Relaxed structures: Sc2AlN3

Biaxial strain was applied to Sc2AlN3 in the (001) plane. Positive strain is tensile. The atoms and the rest of the lattice relaxed, so that the only stress is the imposed one.

Sc2AlN3 (I4/mmm), relaxed in TM (VASP):
{"group": "I4/mmm", "cell": {"a": 3.119, "c": 13.013}, "sites": [["Al", "2b", 0, 0, 0.5], ["N", "2a", 0, 0, 0], ["N", "4e", 0, 0, 0.3409], ["Sc", "4e", 0, 0, 0.163]]}

Sc2AlN3 (I4/mmm), -1% biaxial strain in the (001) plane, relaxed in HSE06 (VASP):
{"group": "I4/mmm", "cell": {"a": 3.08, "c": 13.077}, "sites": [["Al", "2b", 0, 0, 0.5], ["N", "2a", 0, 0, 0], ["N", "4e", 0, 0, 0.3409], ["Sc", "4e", 0, 0, 0.162]]}

Sc2AlN3 (I4/mmm), -1% biaxial strain in the (001) plane, relaxed in PBEsol (Quantum ESPRESSO):
{"group": "I4/mmm", "cell": {"a": 3.062, "c": 13.043}, "sites": [["Al", "2b", 0, 0, 0.5], ["N", "2a", 0, 0, 0], ["N", "4e", 0, 0, 0.3399], ["Sc", "4e", 0, 0, 0.1629]]}

Sc2AlN3 (I4/mmm), -1% biaxial strain in the (001) plane, relaxed in r2SCAN (VASP):
{"group": "I4/mmm", "cell": {"a": 3.088, "c": 13.097}, "sites": [["Al", "2b", 0, 0, 0.5], ["N", "2a", 0, 0, 0], ["N", "4e", 0, 0, 0.3413], ["Sc", "4e", 0, 0, 0.1622]]}

Sc2AlN3 (I4/mmm), -1% biaxial strain in the (001) plane, relaxed in TM (VASP):
{"group": "I4/mmm", "cell": {"a": 3.087, "c": 13.095}, "sites": [["Al", "2b", 0, 0, 0.5], ["N", "2a", 0, 0, 0], ["N", "4e", 0, 0, 0.3407], ["Sc", "4e", 0, 0, 0.1628]]}

Sc2AlN3 (I4/mmm), +1% biaxial strain in the (001) plane, relaxed in HSE06 (VASP):
{"group": "I4/mmm", "cell": {"a": 3.142, "c": 12.902}, "sites": [["Al", "2b", 0, 0, 0.5], ["N", "2a", 0, 0, 0], ["N", "4e", 0, 0, 0.3414], ["Sc", "4e", 0, 0, 0.1622]]}

Sc2AlN3 (I4/mmm), +1% biaxial strain in the (001) plane, relaxed in PBEsol (Quantum ESPRESSO):
{"group": "I4/mmm", "cell": {"a": 3.124, "c": 12.88}, "sites": [["Al", "2b", 0, 0, 0.5], ["N", "2a", 0, 0, 0], ["N", "4e", 0, 0, 0.3404], ["Sc", "4e", 0, 0, 0.1631]]}

Sc2AlN3 (I4/mmm), +1% biaxial strain in the (001) plane, relaxed in r2SCAN (VASP):
{"group": "I4/mmm", "cell": {"a": 3.151, "c": 12.927}, "sites": [["Al", "2b", 0, 0, 0.5], ["N", "2a", 0, 0, 0], ["N", "4e", 0, 0, 0.3417], ["Sc", "4e", 0, 0, 0.1624]]}

Sc2AlN3 (I4/mmm), +1% biaxial strain in the (001) plane, relaxed in TM (VASP):
{"group": "I4/mmm", "cell": {"a": 3.15, "c": 12.939}, "sites": [["Al", "2b", 0, 0, 0.5], ["N", "2a", 0, 0, 0], ["N", "4e", 0, 0, 0.3412], ["Sc", "4e", 0, 0, 0.1629]]}

Sc2AlN3 (I4/mmm), +2% biaxial strain in the (001) plane, relaxed in HSE06 (VASP):
{"group": "I4/mmm", "cell": {"a": 3.173, "c": 12.822}, "sites": [["Al", "2b", 0, 0, 0.5], ["N", "2a", 0, 0, 0], ["N", "4e", 0, 0, 0.3416], ["Sc", "4e", 0, 0, 0.1624]]}

Sc2AlN3 (I4/mmm), +2% biaxial strain in the (001) plane, relaxed in PBEsol (Quantum ESPRESSO):
{"group": "I4/mmm", "cell": {"a": 3.155, "c": 12.804}, "sites": [["Al", "2b", 0, 0, 0.5], ["N", "2a", 0, 0, 0], ["N", "4e", 0, 0, 0.3406], ["Sc", "4e", 0, 0, 0.1632]]}

Sc2AlN3 (I4/mmm), +2% biaxial strain in the (001) plane, relaxed in r2SCAN (VASP):
{"group": "I4/mmm", "cell": {"a": 3.182, "c": 12.848}, "sites": [["Al", "2b", 0, 0, 0.5], ["N", "2a", 0, 0, 0], ["N", "4e", 0, 0, 0.342], ["Sc", "4e", 0, 0, 0.1625]]}

Sc2AlN3 (I4/mmm), +2% biaxial strain in the (001) plane, relaxed in TM (VASP):
{"group": "I4/mmm", "cell": {"a": 3.181, "c": 12.865}, "sites": [["Al", "2b", 0, 0, 0.5], ["N", "2a", 0, 0, 0], ["N", "4e", 0, 0, 0.3415], ["Sc", "4e", 0, 0, 0.1629]]}

Sc2AlN3 (I4/mmm), +2% biaxial strain in the (001) plane, other dimensions held, relaxed in HSE06 (VASP):
{"group": "I4/mmm", "cell": {"a": 3.173, "c": 12.987}, "sites": [["Al", "2b", 0, 0, 0.5], ["N", "2a", 0, 0, 0], ["N", "4e", 0, 0, 0.3417], ["Sc", "4e", 0, 0, 0.1618]]}

Sc2AlN3 (I4/mmm), +2% biaxial strain in the (001) plane, other dimensions held, relaxed in PBEsol (Quantum ESPRESSO):
{"group": "I4/mmm", "cell": {"a": 3.155, "c": 12.959}, "sites": [["Al", "2b", 0, 0, 0.5], ["N", "2a", 0, 0, 0], ["N", "4e", 0, 0, 0.3407], ["Sc", "4e", 0, 0, 0.1627]]}

Sc2AlN3 (I4/mmm), +2% biaxial strain in the (001) plane, other dimensions held, relaxed in r2SCAN (VASP):
{"group": "I4/mmm", "cell": {"a": 3.182, "c": 13.01}, "sites": [["Al", "2b", 0, 0, 0.5], ["N", "2a", 0, 0, 0], ["N", "4e", 0, 0, 0.3421], ["Sc", "4e", 0, 0, 0.162]]}

Sc2AlN3 (I4/mmm), +2% biaxial strain in the (001) plane, other dimensions held, relaxed in TM (VASP):
{"group": "I4/mmm", "cell": {"a": 3.181, "c": 13.018}, "sites": [["Al", "2b", 0, 0, 0.5], ["N", "2a", 0, 0, 0], ["N", "4e", 0, 0, 0.3415], ["Sc", "4e", 0, 0, 0.1625]]}
